Relaxed structures: Ba3ScZr2O9

In Ba3ScZr2O9, one Ba atom in 6 (site 2 of 2) was replaced by K, Ca or Sr. All runs used one cell of 30 atoms, in which the atoms and the lattice relaxed.

Ba3ScZr2O9 (P-3m1), relaxed in r2SCAN:
{"group": "P-3m1", "cell": {"a": 5.938, "c": 7.279}, "sites": [["Ba", "1a", 0, 0, 0], ["Ba", "2d", "1/3", "2/3", 0.3371], ["O", "3e", 0, 0.5, 0], ["O", "6i", 0.1672, 0.3344, 0.6674], ["Sc", "1b", 0, 0, 0.5], ["Zr", "2d", "1/3", "2/3", 0.8299]]}

Ba3ScZr2O9 (P-3m1), relaxed in r2SCAN+SOC:
{"group": "P-3m1", "cell": {"a": 5.938, "c": 7.278}, "sites": [["Ba", "1a", 0, 0, 0], ["Ba", "2d", "1/3", "2/3", 0.3371], ["O", "3e", 0, 0.5, 0], ["O", "6i", 0.1672, 0.3344, 0.6674], ["Sc", "1b", 0, 0, 0.5], ["Zr", "2d", "1/3", "2/3", 0.8299]]}

Ba3ScZr2O9 (P-3m1), relaxed in HSE06:
{"group": "P-3m1", "cell": {"a": 5.924, "c": 7.26}, "sites": [["Ba", "1a", 0, 0, 0], ["Ba", "2d", "1/3", "2/3", 0.3371], ["O", "3e", 0, 0.5, 0], ["O", "6i", 0.1674, 0.3348, 0.6677], ["Sc", "1b", 0, 0, 0.5], ["Zr", "2d", "1/3", "2/3", 0.8299]]}

Ba3ScZr2O9 (P-3m1), relaxed in HISS:
{"group": "P-3m1", "cell": {"a": 5.907, "c": 7.24}, "sites": [["Ba", "1a", 0, 0, 0], ["Ba", "2d", "1/3", "2/3", 0.6626], ["O", "3e", 0, 0.5, 0], ["O", "6i", 0.1674, 0.3349, 0.3323], ["Sc", "1b", 0, 0, 0.5], ["Zr", "2d", "1/3", "2/3", 0.1697]]}

K substituting for Ba (site 2 of 2) in Ba3ScZr2O9 (P-3m1), 1 in 6, relaxed in r2SCAN:
30
Lattice="5.9345 0 0 -2.9672 5.1394 0 0 0 14.5463" pbc="T T T"
Ba 0 0 0.057
Zr 2.967 1.713 1.252
O 1.487 0.858 2.417
O 4.448 0.858 2.417
K 0 3.426 2.444
O 2.967 3.423 2.417
Sc 0 0 3.623
Ba 2.967 1.713 4.775
O 0 1.688 4.895
O -1.506 4.295 4.895
O 1.506 4.295 4.895
Zr 0 3.426 6
Ba 0 0 7.267
O -1.479 2.572 7.28
O 1.479 2.572 7.28
O 0 5.134 7.28
Zr 2.967 1.713 8.499
O 1.488 0.859 9.693
O 4.446 0.859 9.693
Ba 0 3.426 9.725
O 2.967 3.421 9.693
Sc 0 0 10.917
O 0 1.724 12.12
Ba 2.967 1.713 12.105
O -1.474 4.277 12.12
O 1.474 4.277 12.12
Zr 0 3.426 13.347
O 2.967 0.029 14.505
O 1.509 2.555 14.505
O 4.426 2.555 14.505

K substituting for Ba (site 2 of 2) in Ba3ScZr2O9 (P-3m1), 1 in 6, relaxed in PBEsol:
30
Lattice="5.898 0 0 -2.949 5.1078 0 0 0 14.4599" pbc="T T T"
Ba 0 0 0.058
Zr 2.949 1.703 1.245
O 1.475 0.852 2.403
O 4.423 0.852 2.403
K 0 3.405 2.43
O 2.949 3.404 2.403
Sc 0 0 3.602
Ba 2.949 1.703 4.746
O 0 1.671 4.872
O -1.502 4.272 4.872
O 1.502 4.272 4.872
Zr 0 3.405 5.967
Ba 0 0 7.22
O -1.468 2.557 7.24
O 1.468 2.557 7.24
O 0 5.101 7.24
Zr 2.949 1.703 8.45
O 1.477 0.853 9.637
O 4.421 0.853 9.637
O 2.949 3.402 9.637
Ba 0 3.405 9.668
Sc 0 0 10.851
O 0 1.713 12.043
Ba 2.949 1.703 12.036
O -1.465 4.251 12.043
O 1.465 4.251 12.043
Zr 0 3.405 13.264
O 2.949 0.033 14.411
O 1.503 2.538 14.411
O 4.395 2.538 14.411

K substituting for Ba (site 2 of 2) in Ba3ScZr2O9 (P-3m1), 1 in 6, relaxed in r2SCAN+SOC:
30
Lattice="5.9342 0 0 -2.9671 5.1392 0 0 0 14.5455" pbc="T T T"
Ba 0 0 0.057
Zr 2.967 1.713 1.252
O 1.487 0.858 2.417
O 4.448 0.858 2.417
K 0 3.426 2.444
O 2.967 3.423 2.417
Sc 0 0 3.623
Ba 2.967 1.713 4.775
O 0 1.688 4.895
O -1.506 4.295 4.895
O 1.506 4.295 4.895
Zr 0 3.426 6
Ba 0 0 7.267
O -1.479 2.572 7.28
O 1.479 2.572 7.28
O 0 5.134 7.28
Zr 2.967 1.713 8.498
O 1.488 0.859 9.692
O 4.446 0.859 9.692
Ba 0 3.426 9.724
O 2.967 3.421 9.692
Sc 0 0 10.916
O 0 1.724 12.119
Ba 2.967 1.713 12.104
O -1.474 4.277 12.119
O 1.474 4.277 12.119
Zr 0 3.426 13.346
O 2.967 0.029 14.504
O 1.509 2.555 14.504
O 4.425 2.555 14.504

K substituting for Ba (site 2 of 2) in Ba3ScZr2O9 (P-3m1), 1 in 6, relaxed in HSE06:
30
Lattice="5.9218 0 0 -2.9609 5.1284 0 0 0 14.5081" pbc="T T T"
Ba 0 0 0.057
Zr 2.961 1.709 1.233
O 1.487 0.858 2.411
O 4.435 0.858 2.411
K 0 3.419 2.435
O 2.961 3.411 2.411
Sc 0 0 3.625
Ba 2.961 1.709 4.759
O 0 1.688 4.882
O -1.499 4.285 4.882
O 1.499 4.285 4.882
Zr 0 3.419 5.991
Ba 0 0 7.258
O -1.476 2.567 7.26
O 1.476 2.567 7.26
O 0 5.123 7.26
Zr 2.961 1.709 8.478
O 1.487 0.858 9.665
O 4.435 0.858 9.665
Ba 0 3.419 9.698
O 2.961 3.411 9.665
Sc 0 0 10.888
O 0 1.722 12.092
Ba 2.961 1.709 12.068
O -1.47 4.267 12.092
O 1.47 4.267 12.092
Zr 0 3.419 13.304
O 2.961 0.028 14.47
O 1.505 2.55 14.47
O 4.417 2.55 14.47

Ca substituting for Ba (site 2 of 2) in Ba3ScZr2O9 (P-3m1), 1 in 6, relaxed in r2SCAN (doubtful: the result may have an error that comes from the set-up or the analysis):
30
Lattice="5.8998 0.0001 -0.0003 -2.9498 5.1275 -0.0112 -0.0008 -0.0323 14.4602" pbc="T T T"
Ba 5.893 0.008 0.036
O -1.323 2.756 0.325
Zr 2.946 1.736 1.271
O 1.345 0.883 2.273
O 2.455 3.447 2.378
O 4.411 1.114 2.578
Ca 0.049 2.999 2.586
Sc 2.941 5.052 3.578
O -1.324 4.081 4.485
O 0.197 1.674 4.803
Ba 2.944 1.654 4.795
O 1.569 4.303 4.962
Zr -0.011 3.392 5.954
O 4.327 2.54 7.1
O 2.794 -0.002 7.181
Ba 5.866 -0.009 7.264
O 1.368 2.578 7.328
Zr 2.917 1.699 8.447
O 4.454 0.839 9.552
O 3.003 3.411 9.622
O 1.511 0.86 9.726
Ba -0.03 3.407 9.683
Sc 5.869 -0.01 10.873
Ba 2.922 1.694 12.019
O 1.374 4.24 11.959
O -0.133 1.702 12.119
O -1.561 4.249 12.165
Zr -0.009 3.423 13.309
O 1.606 2.549 14.305
O 3.113 0.095 14.412

Ca substituting for Ba (site 2 of 2) in Ba3ScZr2O9 (P-3m1), 1 in 6, relaxed in PBEsol (doubtful: the result may have an error that comes from the set-up or the analysis):
30
Lattice="5.8572 0.001 -0.0008 -2.9277 5.0915 -0.0077 -0.0019 -0.023 14.3607" pbc="T T T"
Ba 5.853 0.006 0.034
O -1.264 2.763 0.395
Zr 2.929 1.731 1.261
O 1.316 0.88 2.229
O 2.406 3.428 2.36
Ca 0.032 2.975 2.547
O 4.363 1.105 2.593
Sc 2.924 5.013 3.556
O -1.282 4.035 4.404
O 0.225 1.644 4.788
Ba 2.922 1.647 4.762
O 1.597 4.267 4.97
Zr -0.014 3.372 5.907
O 4.261 2.536 7.018
O 2.742 0.008 7.12
Ba 5.819 -0.001 7.22
O 1.316 2.566 7.322
Zr 2.892 1.693 8.386
O 4.449 0.845 9.458
Ba -0.036 3.387 9.621
O 3.003 3.398 9.556
O 1.525 0.855 9.697
Sc 5.823 -0.004 10.802
O 1.325 4.215 11.837
Ba 2.899 1.686 11.931
O -0.159 1.688 12.054
O -1.587 4.212 12.12
Zr -0.01 3.406 13.227
O 1.643 2.566 14.172
O 3.121 0.13 14.287

Ca substituting for Ba (site 2 of 2) in Ba3ScZr2O9 (P-3m1), 1 in 6, relaxed in r2SCAN+SOC (doubtful: the result may have an error that comes from the set-up or the analysis):
30
Lattice="5.8995 0.0002 -0.0004 -2.9496 5.1274 -0.0112 -0.0009 -0.0322 14.4597" pbc="T T T"
Ba 5.892 0.009 0.035
O -1.322 2.757 0.326
Zr 2.946 1.737 1.271
O 1.345 0.883 2.272
O 2.454 3.447 2.377
O 4.411 1.115 2.578
Ca 0.049 2.999 2.586
Sc 2.941 5.052 3.577
O -1.323 4.08 4.484
O 0.197 1.673 4.804
Ba 2.944 1.654 4.794
O 1.569 4.302 4.962
Zr -0.011 3.392 5.954
O 4.327 2.54 7.099
O 2.793 -0.001 7.18
Ba 5.866 -0.009 7.264
O 1.367 2.579 7.33
Zr 2.917 1.699 8.447
O 4.454 0.838 9.55
O 3.005 3.41 9.622
O 1.512 0.86 9.727
Ba -0.03 3.407 9.683
Sc 5.869 -0.01 10.872
Ba 2.921 1.694 12.019
O 1.372 4.238 11.957
O -0.135 1.702 12.119
O -1.562 4.249 12.166
Zr -0.009 3.423 13.309
O 1.606 2.549 14.304
O 3.115 0.096 14.41

Ca substituting for Ba (site 2 of 2) in Ba3ScZr2O9 (P-3m1), 1 in 6, relaxed in HSE06 (doubtful: the result may have an error that comes from the set-up or the analysis):
30
Lattice="5.8855 -0.0001 0.0003 -2.9428 5.1176 -0.0151 0.0007 -0.0424 14.428" pbc="T T T"
Ba 5.873 0.015 0.035
O -1.346 2.754 0.293
Zr 2.942 1.732 1.267
O 1.351 0.885 2.279
O 2.451 3.447 2.36
O 4.401 1.12 2.562
Ca 0.049 2.997 2.587
Sc 2.944 5.045 3.57
O -1.317 4.061 4.478
Ba 2.94 1.638 4.786
O 0.199 1.653 4.812
O 1.561 4.272 4.932
Zr -0.013 3.372 5.944
O 4.322 2.527 7.085
O 2.798 -0.006 7.158
Ba 5.855 -0.02 7.255
O 1.371 2.577 7.319
Zr 2.908 1.691 8.427
O 4.441 0.827 9.532
O 3.008 3.391 9.6
O 1.511 0.851 9.697
Ba -0.023 3.393 9.658
Sc 5.854 -0.019 10.845
O 1.375 4.22 11.934
Ba 2.915 1.686 11.988
O -0.128 1.696 12.09
O -1.552 4.241 12.129
Zr -0.01 3.415 13.272
O 1.579 2.535 14.287
O 3.095 0.086 14.382

Sr substituting for Ba (site 2 of 2) in Ba3ScZr2O9 (P-3m1), 1 in 6, relaxed in r2SCAN:
30
Lattice="5.9211 0.0008 -0.0007 -2.9598 5.1277 0.0006 -0.0018 0.0006 14.4982" pbc="T T T"
O 1.404 2.444 0.022
O 4.372 2.669 0.016
O 0.123 5.107 0.048
Ba 2.955 5.128 0.021
Zr 2.955 1.71 1.26
O 1.614 0.636 2.42
O 4.567 1.101 2.414
O 2.688 3.421 2.399
Sr -0.005 3.423 2.469
Sc 5.913 0.002 3.597
O 0.115 1.716 4.812
Ba 2.954 1.71 4.794
O -1.538 4.149 4.795
O 1.392 4.365 4.785
Zr -0.008 3.419 5.99
O 2.887 0.008 7.222
Ba 5.914 0.002 7.245
O -1.451 2.512 7.241
O 1.51 2.633 7.235
Zr 2.953 1.711 8.474
O 1.449 0.894 9.65
O 4.403 0.808 9.654
Ba -0.007 3.42 9.696
O 3.002 3.409 9.666
Sc 5.914 0.002 10.881
O -0.073 1.723 12.088
Ba 2.953 1.711 12.062
O 1.503 4.22 12.105
O -1.445 4.337 12.101
Zr -0.007 3.418 13.294

Sr substituting for Ba (site 2 of 2) in Ba3ScZr2O9 (P-3m1), 1 in 6, relaxed in PBEsol:
30
Lattice="5.8828 0.0026 -0.0019 -2.9392 5.0953 0.0018 -0.0048 0.0023 14.391" pbc="T T T"
O 1.372 2.373 0.015
Ba 2.937 5.096 0.02
O 0.168 5.062 0.067
Zr 2.938 1.7 1.256
O 1.637 0.589 2.417
O 4.574 1.159 2.396
O 2.618 3.411 2.368
Sr -0.001 3.411 2.453
Sc 5.873 0.005 3.564
O 1.352 4.374 4.732
O 0.155 1.69 4.795
Ba 2.934 1.701 4.759
O -1.564 4.076 4.763
Zr -0.008 3.399 5.944
O 2.821 0.019 7.155
Ba 5.875 0.006 7.188
O -1.41 2.463 7.202
O 1.531 2.673 7.181
Zr 2.933 1.703 8.411
O 4.346 0.754 9.582
O 1.407 0.922 9.566
Ba -0.008 3.4 9.627
O 3.025 3.383 9.611
Sc 5.874 0.005 10.8
O -0.117 1.723 11.982
Ba 2.933 1.704 11.976
O 1.521 4.164 12.026
O -1.407 4.364 12.011
Zr -0.007 3.398 13.199
O 4.303 2.681 14.383

Sr substituting for Ba (site 2 of 2) in Ba3ScZr2O9 (P-3m1), 1 in 6, relaxed in r2SCAN+SOC:
30
Lattice="5.9211 0.0006 -0.0006 -2.96 5.1277 0.0005 -0.0014 0.0005 14.4978" pbc="T T T"
Ba 5.915 0 0.02
O 1.404 2.445 0.024
O 4.372 2.672 0.019
O 0.124 5.111 0.043
Zr 2.955 1.71 1.26
O 1.614 0.632 2.418
O 4.566 1.1 2.413
O 2.687 3.419 2.402
Sr -0.005 3.422 2.469
Sc 5.914 0.001 3.597
O 0.117 1.718 4.809
Ba 2.954 1.71 4.794
O -1.538 4.15 4.795
O 1.392 4.368 4.788
Zr -0.007 3.419 5.99
O 2.885 0.006 7.224
Ba 5.914 0.002 7.245
O 4.47 2.51 7.238
O 1.51 2.631 7.234
Zr 2.953 1.71 8.474
O 4.404 0.809 9.654
O 1.45 0.897 9.651
Ba -0.007 3.419 9.696
O 3.003 3.411 9.664
Sc 5.914 0.001 10.88
O -0.074 1.722 12.09
Ba 2.954 1.71 12.061
O 1.503 4.217 12.103
O -1.445 4.336 12.1
Zr -0.007 3.419 13.294

Sr substituting for Ba (site 2 of 2) in Ba3ScZr2O9 (P-3m1), 1 in 6, relaxed in HSE06:
30
Lattice="5.907 0.0002 -0.0003 -2.9533 5.1155 0.0002 -0.0007 0.0002 14.4716" pbc="T T T"
Ba 5.901 0 0.021
O 1.405 2.452 0.023
O 4.368 2.661 0.021
O 0.114 5.103 0.034
Zr 2.948 1.705 1.254
O 1.6 0.65 2.409
O 4.541 1.074 2.406
O 2.703 3.406 2.399
Sr -0.006 3.411 2.468
Sc 5.9 0.001 3.594
O 0.108 1.72 4.799
Ba 2.947 1.706 4.785
O -1.526 4.15 4.791
O 1.394 4.35 4.787
Zr -0.007 3.41 5.982
O 2.883 0.003 7.216
Ba 5.9 0.001 7.236
O 4.457 2.505 7.223
O 1.503 2.618 7.222
Zr 2.947 1.706 8.458
O 4.394 0.812 9.636
O 1.451 0.895 9.635
O 2.994 3.402 9.641
Ba -0.007 3.411 9.678
Sc 5.9 0.001 10.86
Ba 2.947 1.706 12.036
O -0.07 1.717 12.072
O 1.494 4.207 12.079
O -1.443 4.317 12.078
Zr -0.006 3.41 13.267

Sr substituting for Ba (site 2 of 2) in Ba3ScZr2O9 (P-3m1), 1 in 6, relaxed in HISS:
30
Lattice="5.8912 0.0002 -0.0002 -2.9454 5.1017 0.0001 -0.0004 0 14.4325" pbc="T T T"
Ba 5.885 0 0.02
O 1.406 2.457 0.025
O -1.529 2.647 0.024
O 0.104 5.091 0.031
Zr 2.94 1.701 1.246
O 1.589 0.658 2.401
O 4.522 1.058 2.399
O 2.709 3.396 2.395
Sr -0.007 3.401 2.466
Sc 5.885 0 3.586
O 0.098 1.718 4.782
Ba 2.939 1.701 4.77
O -1.514 4.149 4.778
O 1.395 4.329 4.776
Zr -0.007 3.401 5.97
O 2.884 0.001 7.199
Ba 5.885 0 7.218
O 4.439 2.504 7.201
O 1.494 2.6 7.201
Zr 2.939 1.701 8.433
O 4.386 0.818 9.61
O 1.452 0.888 9.61
O 2.98 3.394 9.612
Ba -0.006 3.401 9.653
Sc 5.885 0 10.83
O -0.062 1.71 12.043
Ba 2.939 1.701 12
O 1.486 4.201 12.046
O -1.444 4.296 12.045
Zr -0.006 3.401 13.233
